Relaxed structures: GaAlPAs

One point defect at a time was put into GaAlPAs: As-on-Al antisite; As vacancy; P interstitial. The perfect cell has 28 atoms. Its lattice was held, and the atoms relaxed.

A neutral As-on-Al antisite in GaAlPAs (R3m), 28-atom cell, relaxed in r2SCAN (VASP):
{"group": "R3", "cell": {"a": 10.414, "c": 19.286}, "sites": [["Al", "9b", 0.0461, 0.2365, 0.2411], ["Al", "9b", 0.1444, 0.7142, 0.5733], ["As", "3a", 0, 0, 0.1964], ["As", "3a", 0, 0, 0.5746], ["As", "9b", 0.0476, 0.2394, 0.8639], ["As", "9b", 0.1337, 0.7171, 0.1932], ["Ga", "3a", 0, 0, 0.0689], ["Ga", "9b", 0.0483, 0.2398, 0.7372], ["Ga", "9b", 0.1423, 0.715, 0.0672], ["P", "3a", 0, 0, 0.7062], ["P", "9b", 0.0484, 0.2387, 0.3633], ["P", "9b", 0.1441, 0.7155, 0.6955]]}

A neutral As-on-Al antisite in GaAlPAs (R3m), 28-atom cell, relaxed in PBEsol (Quantum ESPRESSO):
{"group": "R3", "cell": {"a": 10.399, "c": 19.256}, "sites": [["Al", "9b", 0.046, 0.2365, 0.2413], ["Al", "9b", 0.1446, 0.7147, 0.5735], ["As", "3a", 0, 0, 0.1962], ["As", "3a", 0, 0, 0.575], ["As", "9b", 0.048, 0.2394, 0.8636], ["As", "9b", 0.1344, 0.7171, 0.1931], ["Ga", "3a", 0, 0, 0.0687], ["Ga", "9b", 0.0485, 0.2399, 0.7369], ["Ga", "9b", 0.1424, 0.7149, 0.067], ["P", "3a", 0, 0, 0.706], ["P", "9b", 0.0484, 0.2388, 0.3636], ["P", "9b", 0.1441, 0.7154, 0.6958]]}

A neutral As vacancy in GaAlPAs (R3m), 28-atom cell, spin-polarized, relaxed in r2SCAN (VASP):
{"group": "R3", "cell": {"a": 10.414, "c": 19.286}, "sites": [["Al", "3a", 0, 0, 0.2882], ["Al", "9b", 0.0395, 0.2048, 0.955], ["Al", "9b", 0.1476, 0.7224, 0.2871], ["As", "9b", 0.0588, 0.2497, 0.5769], ["As", "9b", 0.1428, 0.7244, 0.9116], ["Ga", "3a", 0, 0, 0.7891], ["Ga", "9b", 0.0494, 0.2404, 0.4488], ["Ga", "9b", 0.1417, 0.7144, 0.7841], ["P", "3a", 0, 0, 0.4111], ["P", "9b", 0.0469, 0.2352, 0.0774], ["P", "9b", 0.1437, 0.7141, 0.4096]]}

A neutral As vacancy in GaAlPAs (R3m), 28-atom cell, spin-polarized, relaxed in PBEsol (Quantum ESPRESSO):
{"group": "R3", "cell": {"a": 10.399, "c": 19.256}, "sites": [["Al", "3a", 0, 0, 0.2885], ["Al", "9b", 0.0381, 0.1986, 0.9542], ["Al", "9b", 0.1485, 0.7237, 0.2873], ["As", "9b", 0.0603, 0.2514, 0.5767], ["As", "9b", 0.1431, 0.726, 0.9117], ["Ga", "3a", 0, 0, 0.7911], ["Ga", "9b", 0.0493, 0.2406, 0.4484], ["Ga", "9b", 0.1418, 0.714, 0.784], ["P", "3a", 0, 0, 0.4115], ["P", "9b", 0.0466, 0.2348, 0.0769], ["P", "9b", 0.1441, 0.7137, 0.4103]]}

A neutral P interstitial in GaAlPAs (R3m), 28-atom cell, spin-polarized, relaxed in r2SCAN (VASP):
29
Lattice="1.9681 5.6815 -6.4286 3.9362 -4.5452 -6.4286 -5.9044 -1.1363 -6.4286" pbc="T T T"
P 0.025 -0.023 -16.858
As 1.967 -1.177 -13.672
As 0.003 2.251 -13.709
As -1.996 -1.137 -13.61
Al -2.004 1.177 -12.867
Al -0.023 -2.284 -12.837
Al 1.943 1.088 -12.795
Al 5.847 1.082 -12.79
P -3.202 1.281 -10.714
P -1.125 1.46 -10.563
P -0.084 -2.303 -10.472
P 2.072 1.05 -10.435
Ga -2.012 -3.436 -9.702
Ga 1.84 -3.381 -9.664
Ga 1.884 3.319 -9.734
Ga -1.854 3.593 -9.669
Ga -4.34 -0.286 -9.555
Ga 0.219 -0.143 -9.577
Ga 4.008 -0.038 -9.631
As 1.909 3.395 -7.318
As 1.925 -3.436 -7.215
As -4.001 -0.045 -7.176
As -0.001 -0.029 -7.17
Al -1.996 -1.167 -6.417
Al 1.951 -1.174 -6.347
Al -0.006 2.254 -6.343
P -1.916 -1.028 -4.065
P 1.881 -1.285 -4.005
P -0.199 2.259 -3.97

A neutral P interstitial in GaAlPAs (R3m), 28-atom cell, spin-polarized, relaxed in PBEsol (Quantum ESPRESSO):
29
Lattice="1.9653 5.6732 -6.4187 3.9305 -4.5386 -6.4187 -5.8958 -1.1346 -6.4187" pbc="T T T"
P 0.019 -0.008 -16.829
As -0.006 2.234 -13.693
As 1.968 -1.19 -13.648
As -1.998 -1.149 -13.592
Al -0.022 -2.288 -12.812
Al 1.928 1.074 -12.766
Al 5.834 1.073 -12.768
Al -2.012 1.157 -12.846
P -3.185 1.377 -10.686
P -1.052 1.484 -10.585
P -0.083 -2.308 -10.452
P 2.068 1.043 -10.412
Ga -2.018 -3.423 -9.696
Ga 1.843 -3.375 -9.651
Ga 1.872 3.311 -9.734
Ga -4.3 -0.257 -9.559
Ga 0.214 -0.158 -9.559
Ga 4.011 -0.034 -9.62
Ga -1.876 3.579 -9.648
As 1.903 3.383 -7.315
As 1.913 -3.442 -7.206
As -3.998 -0.05 -7.17
As -0.016 -0.038 -7.154
Al -2.007 -1.183 -6.396
Al 1.941 -1.182 -6.336
Al 0.003 2.243 -6.32
P 1.875 -1.271 -3.996
P -1.925 -1.031 -4.05
P -0.183 2.262 -3.955
